Monoclinic Ba2Ni2Cd from first principles

The starting structure is that of Sr2Pt2In (C2/c), with Pt replaced by Ni, Sr replaced by Ba, and In replaced by Cd.

VASP relaxed the atoms and the lattice in PBE, with PBE PAW potentials (Ni_pv, Cd, Ba_sv_GW), a 520 eV cutoff, Gaussian smearing of 0.1 eV and 5×5×3 k-points along the computed cell's own vectors. The spins are collinear and spin–orbit coupling is left out, so no moment has an orbital part. An atom's moment is the part within a sphere round it, so the atoms' moments needn't add up to the cell's.

Computing times, on virtual CPUs of a shared Intel Xeon server
Method | k-points | Work | Runs | Total CPU time
PBE (VASP) | 5×5×3 | 1 cell of 10 atoms, relaxed | 7 | 20 h
A total includes any relaxation, mostly from another method's geometry, and further runs for band edges, spin states, other properties or references, whose cells and meshes can differ.

The PBE formation energy is against the pure elements, each relaxed by the same method, and has no fitted corrections. In a test on known compounds, such values lay typically 0.05 eV per atom from measured enthalpies, and over 0.18 in one case of ten. It doesn't show whether the crystal is stable against other compounds.

Property | Method and value
Net spin moment of the 10-atom cell | PBE gives 0.00 μB
Formation energy | PBE gives −0.051 eV/atom
Volume | PBE gives 26.33 Å³ per atom

In PBE the state given has no atom with a moment of 0.1 μB or more, and no gap or one of under 0.1 eV. Its spins started with sizes of 1.5 μB on Ni. The crystal was first relaxed from a start with parallel spins, and two other patterns of signs were then tried at that geometry. Both ended with much the same moments as the first. An order that wasn't tried may lie lower. The relaxation kept the symmetry of the atoms and their starting spins. Any distortions of under 0.02 Å were then averaged out.

The crystal is monoclinic, C2/c (No. 15), with a = 10.499 Å, b = 6.223 Å, c = 8.284 Å, β = 103.3°. These and the sites are of the conventional cell, and the computed one has 10 atoms.

Element | Site | Position | Spin moment in PBE (μB)
Ni | 8f | 0.1519, 0.1551, 0.0061 | 0.00
Cd | 4e | 0, 0.1146, 1/4 | 0.00
Ba | 8f | 0.3530, 0.1413, 0.3545 | 0.00